Relaxed structures: Ti3Ag3S8

In Ti3Ag3S8, one Ti atom in 6 was replaced by Nb or Sn. All runs used one cell of 28 atoms, in which the atoms and the lattice relaxed.

Ti3Ag3S8 (R-3m), relaxed in BEEF-vdW (VASP):
{"group": "R-3m", "cell": {"a": 7.23, "c": 19.268}, "sites": [["Ag", "3a", 0, 0, 0], ["Ag", "6c", 0, 0, 0.3694], ["S", "6c", 0, 0, 0.2383], ["S", "18h", 0.0251, 0.5125, 0.7629], ["Ti", "9d", 0, 0.5, 0.5]]}

Ti3Ag3S8 (R-3m), relaxed in HSE06 (our DFT code):
{"group": "R-3m", "cell": {"a": 7.172, "c": 19.01}, "sites": [["Ag", "3a", 0, 0, 0], ["Ag", "6c", 0, 0, 0.3707], ["S", "6c", 0, 0, 0.2387], ["S", "18h", 0.0258, 0.5129, 0.7629], ["Ti", "9d", 0, 0.5, 0.5]]}

Nb substituting for Ti in Ti3Ag3S8 (R-3m), 1 in 6, relaxed in r2SCAN (our DFT code):
{"group": "C2/m", "cell": {"a": 12.416, "b": 7.216, "c": 13.182, "beta": 106.36}, "sites": [["Ag", "4i", 0.0579, 0.5, 0.1965], ["Ag", "4i", 0.0587, 0, 0.6919], ["Ag", "4i", 0.2467, 0.5, 0.7474], ["Nb", "2a", 0, 0, 0], ["S", "4i", 0.1348, 0, 0.8888], ["S", "4i", 0.1348, 0.5, 0.3913], ["S", "4i", 0.1465, 0, 0.3908], ["S", "4i", 0.1469, 0.5, 0.8917], ["S", "8j", 0.1205, 0.2672, 0.6052], ["S", "8j", 0.122, 0.2347, 0.1073], ["Ti", "2d", 0, 0.5, 0.5], ["Ti", "4e", 0.25, 0.25, 0], ["Ti", "4f", 0.25, 0.25, 0.5]]}

Nb substituting for Ti in Ti3Ag3S8 (R-3m), 1 in 6, relaxed in PBEsol (our DFT code):
{"group": "C2/m", "cell": {"a": 12.209, "b": 7.095, "c": 13.107, "beta": 107.06}, "sites": [["Ag", "4i", 0.0608, 0.5, 0.1972], ["Ag", "4i", 0.0619, 0, 0.6932], ["Ag", "4i", 0.2477, 0.5, 0.7479], ["Nb", "2a", 0, 0, 0], ["S", "4i", 0.1327, 0.5, 0.3903], ["S", "4i", 0.1331, 0, 0.8875], ["S", "4i", 0.1441, 0, 0.389], ["S", "4i", 0.1448, 0.5, 0.8894], ["S", "8j", 0.1227, 0.2669, 0.6077], ["S", "8j", 0.1245, 0.2357, 0.1101], ["Ti", "2d", 0, 0.5, 0.5], ["Ti", "4e", 0.25, 0.25, 0], ["Ti", "4f", 0.25, 0.25, 0.5]]}

Nb substituting for Ti in Ti3Ag3S8 (R-3m), 1 in 6, relaxed in BEEF-vdW (VASP):
{"group": "C2/m", "cell": {"a": 12.483, "b": 7.259, "c": 13.455, "beta": 106.12}, "sites": [["Ag", "4i", 0.0584, 0, 0.6993], ["Ag", "4i", 0.0594, 0.5, 0.1942], ["Ag", "4i", 0.2468, 0, 0.2476], ["Nb", "2d", 0, 0.5, 0.5], ["S", "4i", 0.1351, 0.5, 0.3906], ["S", "4i", 0.1354, 0, 0.8931], ["S", "4i", 0.1476, 0.5, 0.8928], ["S", "4i", 0.1479, 0, 0.3938], ["S", "8j", 0.1201, 0.2323, 0.1033], ["S", "8j", 0.1212, 0.2655, 0.605], ["Ti", "2a", 0, 0, 0], ["Ti", "4e", 0.25, 0.25, 0], ["Ti", "4f", 0.25, 0.25, 0.5]]}

Nb substituting for Ti in Ti3Ag3S8 (R-3m), 1 in 6, relaxed in HSE06 (our DFT code):
{"group": "C2/m", "cell": {"a": 12.395, "b": 7.216, "c": 13.24, "beta": 105.62}, "sites": [["Ag", "4i", 0.0564, 0, 0.6917], ["Ag", "4i", 0.0569, 0.5, 0.1975], ["Ag", "4i", 0.2448, 0.5, 0.7467], ["Nb", "2a", 0, 0, 0], ["S", "4i", 0.1363, 0, 0.89], ["S", "4i", 0.1365, 0.5, 0.3923], ["S", "4i", 0.1491, 0.5, 0.8937], ["S", "4i", 0.1496, 0, 0.3917], ["S", "8j", 0.1184, 0.2668, 0.6018], ["S", "8j", 0.1201, 0.234, 0.104], ["Ti", "2d", 0, 0.5, 0.5], ["Ti", "4e", 0.25, 0.25, 0], ["Ti", "4f", 0.25, 0.25, 0.5]]}

Sn substituting for Ti in Ti3Ag3S8 (R-3m), 1 in 6, relaxed in r2SCAN (our DFT code):
{"group": "C2/m", "cell": {"a": 12.79, "b": 7.154, "c": 13.555, "beta": 111.91}, "sites": [["Ag", "4i", 0.0715, 0.5, 0.1908], ["Ag", "4i", 0.0735, 0, 0.696], ["Ag", "4i", 0.2451, 0, 0.2472], ["S", "4i", 0.1215, 0, 0.8917], ["S", "4i", 0.1275, 0.5, 0.388], ["S", "4i", 0.1329, 0, 0.4038], ["S", "4i", 0.1368, 0.5, 0.9], ["S", "8j", 0.1331, 0.2314, 0.1084], ["S", "8j", 0.1431, 0.266, 0.6179], ["Sn", "2d", 0, 0.5, 0.5], ["Ti", "2a", 0, 0, 0], ["Ti", "4e", 0.25, 0.25, 0], ["Ti", "4f", 0.25, 0.25, 0.5]]}

Sn substituting for Ti in Ti3Ag3S8 (R-3m), 1 in 6, relaxed in PBEsol (our DFT code):
{"group": "C2/m", "cell": {"a": 12.68, "b": 7.049, "c": 13.332, "beta": 111.48}, "sites": [["Ag", "4i", 0.0693, 0.5, 0.1909], ["Ag", "4i", 0.0731, 0, 0.6954], ["Ag", "4i", 0.2431, 0, 0.2461], ["S", "4i", 0.1217, 0, 0.8905], ["S", "4i", 0.1281, 0.5, 0.3869], ["S", "4i", 0.1301, 0, 0.4049], ["S", "4i", 0.1361, 0.5, 0.8995], ["S", "8j", 0.1327, 0.2328, 0.1098], ["S", "8j", 0.1474, 0.2649, 0.6217], ["Sn", "2d", 0, 0.5, 0.5], ["Ti", "2a", 0, 0, 0], ["Ti", "4e", 0.25, 0.25, 0], ["Ti", "4f", 0.25, 0.25, 0.5]]}

Sn substituting for Ti in Ti3Ag3S8 (R-3m), 1 in 6, relaxed in BEEF-vdW (VASP):
{"group": "C2/m", "cell": {"a": 12.924, "b": 7.201, "c": 13.813, "beta": 111.84}, "sites": [["Ag", "4i", 0.072, 0.5, 0.1929], ["Ag", "4i", 0.0745, 0, 0.6981], ["Ag", "4i", 0.2442, 0, 0.247], ["S", "4i", 0.1218, 0, 0.8934], ["S", "4i", 0.1279, 0.5, 0.3897], ["S", "4i", 0.1325, 0, 0.4071], ["S", "4i", 0.1378, 0.5, 0.9021], ["S", "8j", 0.1328, 0.2309, 0.1064], ["S", "8j", 0.1458, 0.2657, 0.6174], ["Sn", "2d", 0, 0.5, 0.5], ["Ti", "2a", 0, 0, 0], ["Ti", "4e", 0.25, 0.25, 0], ["Ti", "4f", 0.25, 0.25, 0.5]]}

Sn substituting for Ti in Ti3Ag3S8 (R-3m), 1 in 6, relaxed in HSE06 (our DFT code):
{"group": "C2/m", "cell": {"a": 12.755, "b": 7.144, "c": 13.667, "beta": 112.07}, "sites": [["Ag", "4i", 0.0734, 0.5, 0.1917], ["Ag", "4i", 0.0747, 0, 0.6967], ["Ag", "4i", 0.2456, 0, 0.2471], ["S", "4i", 0.1213, 0, 0.8928], ["S", "4i", 0.1281, 0.5, 0.389], ["S", "4i", 0.1336, 0, 0.4068], ["S", "4i", 0.137, 0.5, 0.9033], ["S", "8j", 0.1338, 0.2294, 0.107], ["S", "8j", 0.1429, 0.2685, 0.6162], ["Sn", "2d", 0, 0.5, 0.5], ["Ti", "2a", 0, 0, 0], ["Ti", "4e", 0.25, 0.25, 0], ["Ti", "4f", 0.25, 0.25, 0.5]]}
